Relaxed structures: TaNbC2

In TaNbC2, every Ta atom was replaced by Ti, Zr or Hf. Each began in the structure of TaNbC2, and the atoms and the lattice relaxed within its symmetry.

TiNbC2 (P-3m1), relaxed in r2SCAN (our DFT code):
{"group": "P-3m1", "cell": {"a": 3.106, "c": 5.42}, "sites": [["C", "2d", "1/3", "2/3", 0.2551], ["Nb", "1a", 0, 0, 0], ["Ti", "1b", 0, 0, 0.5]]}

ZrNbC2 (P-3m1), relaxed in r2SCAN (our DFT code):
{"group": "P-3m1", "cell": {"a": 3.229, "c": 5.652}, "sites": [["C", "2d", "1/3", "2/3", 0.2365], ["Nb", "1a", 0, 0, 0], ["Zr", "1b", 0, 0, 0.5]]}

HfNbC2 (P-3m1), relaxed in PBE (VASP):
{"group": "P-3m1", "cell": {"a": 3.212, "c": 5.65}, "sites": [["C", "2d", "1/3", "2/3", 0.2442], ["Hf", "1b", 0, 0, 0.5], ["Nb", "1a", 0, 0, 0]]}

HfNbC2 (P-3m1), relaxed in r2SCAN (our DFT code):
{"group": "P-3m1", "cell": {"a": 3.207, "c": 5.61}, "sites": [["C", "2d", "1/3", "2/3", 0.2428], ["Hf", "1b", 0, 0, 0.5], ["Nb", "1a", 0, 0, 0]]}

HfNbC2 (P-3m1), held on the lattice of TaNbC2, relaxed in PBEsol (our DFT code):
{"group": "P-3m1", "cell": {"a": 3.111, "c": 5.521}, "sites": [["C", "2d", "1/3", "2/3", 0.2425], ["Hf", "1b", 0, 0, 0.5], ["Nb", "1a", 0, 0, 0]]}

HfNbC2 (P-3m1), held on the lattice of TaNbC2, relaxed in r2SCAN (our DFT code):
{"group": "P-3m1", "cell": {"a": 3.141, "c": 5.518}, "sites": [["C", "2d", "1/3", "2/3", 0.243], ["Hf", "1b", 0, 0, 0.5], ["Nb", "1a", 0, 0, 0]]}
